Relaxed structures: Hf2MoPt

In Hf2MoPt, one Pt atom in 8 was replaced by Zn or Ag. All runs used one cell of 32 atoms, in which the atoms and the lattice relaxed.

Hf2MoPt (Fm-3m), relaxed in r2SCAN (VASP):
{"group": "Fm-3m", "cell": {"a": 6.568}, "sites": [["Hf", "8c", 0.25, 0.25, 0.25], ["Mo", "4a", 0, 0, 0], ["Pt", "4b", 0, 0, 0.5]]}

Hf2MoPt (Fm-3m), relaxed in PBEsol (Quantum ESPRESSO):
{"group": "Fm-3m", "cell": {"a": 6.526}, "sites": [["Hf", "8c", 0.25, 0.25, 0.25], ["Mo", "4a", 0, 0, 0], ["Pt", "4b", 0, 0, 0.5]]}

Zn substituting for Pt in Hf2MoPt (Fm-3m), 1 in 8, relaxed in r2SCAN (VASP):
{"group": "Fm-3m", "cell": {"a": 13.14}, "sites": [["Hf", "32f", 0.1246, 0.1246, 0.3754], ["Hf", "32f", 0.1251, 0.1251, 0.1251], ["Mo", "8c", 0.25, 0.25, 0.25], ["Mo", "24e", 0, 0, 0.2502], ["Pt", "4a", 0, 0, 0], ["Pt", "24d", 0, 0.25, 0.25], ["Zn", "4b", 0, 0, 0.5]]}

Zn substituting for Pt in Hf2MoPt (Fm-3m), 1 in 8, relaxed in PBEsol (Quantum ESPRESSO):
{"group": "Fm-3m", "cell": {"a": 13.057}, "sites": [["Hf", "32f", 0.1247, 0.1247, 0.3753], ["Hf", "32f", 0.125, 0.125, 0.125], ["Mo", "8c", 0.25, 0.25, 0.25], ["Mo", "24e", 0, 0, 0.2503], ["Pt", "4a", 0, 0, 0], ["Pt", "24d", 0, 0.25, 0.25], ["Zn", "4b", 0, 0, 0.5]]}

Ag substituting for Pt in Hf2MoPt (Fm-3m), 1 in 8, relaxed in r2SCAN (VASP):
{"group": "Fm-3m", "cell": {"a": 13.16}, "sites": [["Ag", "4b", 0, 0, 0.5], ["Hf", "32f", 0.1247, 0.1247, 0.1247], ["Hf", "32f", 0.126, 0.126, 0.374], ["Mo", "8c", 0.25, 0.25, 0.25], ["Mo", "24e", 0, 0, 0.25], ["Pt", "4a", 0, 0, 0], ["Pt", "24d", 0, 0.25, 0.25]]}

Ag substituting for Pt in Hf2MoPt (Fm-3m), 1 in 8, relaxed in PBEsol (Quantum ESPRESSO):
{"group": "Fm-3m", "cell": {"a": 13.076}, "sites": [["Ag", "4b", 0, 0, 0.5], ["Hf", "32f", 0.1247, 0.1247, 0.1247], ["Hf", "32f", 0.1259, 0.1259, 0.3741], ["Mo", "8c", 0.25, 0.25, 0.25], ["Mo", "24e", 0, 0, 0.2499], ["Pt", "4a", 0, 0, 0], ["Pt", "24d", 0, 0.25, 0.25]]}
